Relaxed structures: WSSe

One point defect at a time was put into WSSe: S vacancy (site 4 of 4); Se vacancy (site 4 of 4); W vacancy (site 2 of 4). The perfect cell has 24 atoms. Its lattice was held, and the atoms relaxed.

A neutral S vacancy (site 4 of 4) in WSSe (Pm), 24-atom cell, relaxed in PBE+D3(BJ) (VASP):
23
Lattice="-5.5676 -3.2165 0.0001 5.5676 -3.2165 -0.0001 -0.0003 -3.2165 12.492" pbc="T T T"
Se -3.73 -3.222 1.379
Se 1.837 -3.211 1.379
S -0.95 -4.825 1.518
S -0.949 -1.608 1.52
W 0.877 -4.825 3.08
W -1.844 -3.217 3.081
W 3.724 -3.216 3.081
W 0.876 -1.608 3.086
S -0.949 -4.825 4.644
S 4.615 -4.825 4.646
Se 1.841 -6.432 4.781
Se 1.841 -3.217 4.781
Se 0.945 -4.825 7.727
Se -1.845 -6.407 7.769
Se -4.596 -4.825 7.773
Se -1.845 -3.242 7.769
W -0.911 -8.041 9.479
W -3.717 -6.482 9.467
W 1.851 -6.384 9.467
W -0.851 -4.825 9.473
S 0.941 -8.041 10.996
S -1.83 -6.438 11.004
S 3.737 -6.428 11.004

A neutral Se vacancy (site 4 of 4) in WSSe (Pm), 24-atom cell, relaxed in PBE+D3(BJ) (VASP):
23
Lattice="-5.5676 -3.2165 0.0001 5.5676 -3.2165 -0.0001 -0.0003 -3.2165 12.492" pbc="T T T"
Se -3.728 -3.217 1.403
Se 1.84 -3.216 1.402
S -0.955 -4.825 1.538
S -0.951 -1.608 1.542
W 0.874 -4.825 3.099
W -1.846 -3.216 3.106
W 3.722 -3.217 3.105
W 0.877 -1.608 3.105
S -0.951 -4.825 4.665
S 4.617 -4.825 4.667
Se 1.835 -6.427 4.804
Se 1.835 -3.223 4.804
Se -1.826 -6.439 7.73
Se -4.628 -4.825 7.739
Se -1.826 -3.21 7.73
W -3.727 -6.502 9.448
W 1.841 -6.364 9.448
W -0.826 -4.825 9.445
W -0.909 -8.041 9.451
S 0.987 -8.041 10.961
S 3.717 -6.469 10.964
S -1.85 -6.397 10.965
S 0.948 -4.825 11.041

A neutral W vacancy (site 2 of 4) in WSSe (Pm), 24-atom cell, relaxed in PBE+D3(BJ) (VASP):
23
Lattice="-5.5676 -3.2165 0.0001 5.5676 -3.2165 -0.0001 -0.0003 -3.2165 12.492" pbc="T T T"
Se -4.074 -3.217 1.224
Se 1.761 -3.217 1.473
S -1.1 -4.762 1.67
S -1.1 -1.671 1.67
W 0.821 -4.921 3.144
W 3.752 -3.217 3.07
W 0.821 -1.512 3.144
Se -3.323 -3.217 4.512
S -0.822 -4.976 4.761
S 4.746 -4.673 4.761
Se 1.831 -3.217 4.753
Se -1.829 -6.433 7.728
Se -4.609 -4.819 7.722
Se 0.958 -4.83 7.722
Se -1.817 -3.217 7.722
W -0.9 -8.04 9.448
W -3.685 -6.433 9.447
W 1.895 -6.433 9.443
W -0.9 -4.826 9.448
S 0.956 -8.035 10.979
S -1.828 -6.433 10.992
S 3.746 -6.433 10.996
S 0.956 -4.832 10.979
